Relaxed structures: MnNiSn

In MnNiSn, one Ni atom in 8 was replaced by Al, Fe or Co. All runs used one cell of 24 atoms, in which the atoms and the lattice relaxed.

Al substituting for Ni in MnNiSn (F-43m), 1 in 8, spin-polarized, relaxed in PBEsol:
{"group": "F-43m", "cell": {"a": 11.694}, "sites": [["Al", "4d", 0.25, 0.25, 0.75], ["Mn", "16e", 0.1191, 0.1191, 0.6191], ["Mn", "16e", 0.1273, 0.1273, 0.1273], ["Ni", "4c", 0.25, 0.25, 0.25], ["Ni", "24f", 0, 0, 0.2521], ["Sn", "16e", 0.1176, 0.1176, 0.8824], ["Sn", "16e", 0.1261, 0.1261, 0.3739]]}

Fe substituting for Ni in MnNiSn (F-43m), 1 in 8, spin-polarized, relaxed in PBEsol (doubtful):
{"group": "F-43m", "cell": {"a": 11.566}, "sites": [["Fe", "4d", 0.25, 0.25, 0.75], ["Mn", "16e", 0.1259, 0.1259, 0.1259], ["Mn", "16e", 0.1275, 0.1275, 0.6275], ["Ni", "4c", 0.25, 0.25, 0.25], ["Ni", "24f", 0, 0, 0.2516], ["Sn", "16e", 0.1228, 0.1228, 0.8772], ["Sn", "16e", 0.1245, 0.1245, 0.3755]]}

Co substituting for Ni in MnNiSn (F-43m), 1 in 8, spin-polarized, relaxed in PBEsol:
{"group": "F-43m", "cell": {"a": 11.558}, "sites": [["Co", "4d", 0.25, 0.25, 0.75], ["Mn", "16e", 0.125, 0.125, 0.125], ["Mn", "16e", 0.1264, 0.1264, 0.6264], ["Ni", "4c", 0.25, 0.25, 0.25], ["Ni", "24f", 0, 0, 0.2503], ["Sn", "16e", 0.1247, 0.1247, 0.3753], ["Sn", "16e", 0.1251, 0.1251, 0.8749]]}
